Relaxed structures: CsSnCl3

Superlattices of CsSnCl3 and CsPbCl3 were built with (001) interfaces. Each has n planes of Sn and then n of Pb, and n was varied. Indices refer to the conventional cell of the ordered crystal (Pm-3m). Each stands free: its atoms and lattice relaxed, so the two kinds of layer share one in-plane lattice. The two pure crystals are given unstrained, in the same structure.

Cs2SnPbCl6 (P4/mmm), 1 + 1 superlattice, unstable to distortion according to a learned potential, relaxed in PBEsol (VASP):
{"group": "P4/mmm", "cell": {"a": 5.577, "c": 11.144}, "sites": [["Cl", "2e", 0, 0.5, 0.5], ["Cl", "2f", 0, 0.5, 0], ["Cl", "2h", 0.5, 0.5, 0.2534], ["Cs", "2g", 0, 0, 0.254], ["Pb", "1c", 0.5, 0.5, 0], ["Sn", "1d", 0.5, 0.5, 0.5]]}

Cs2SnPbCl6 (P4/mmm), 2 + 2 superlattice, unstable to distortion according to a learned potential, relaxed in PBEsol (VASP):
{"group": "P4/mmm", "cell": {"a": 5.577, "c": 22.287}, "sites": [["Cl", "1c", 0.5, 0.5, 0], ["Cl", "1d", 0.5, 0.5, 0.5], ["Cl", "2h", 0.5, 0.5, 0.2532], ["Cl", "4i", 0, 0.5, 0.1262], ["Cl", "4i", 0, 0.5, 0.3762], ["Cs", "1a", 0, 0, 0], ["Cs", "1b", 0, 0, 0.5], ["Cs", "2g", 0, 0, 0.2538], ["Pb", "2h", 0.5, 0.5, 0.1263], ["Sn", "2h", 0.5, 0.5, 0.3764]]}
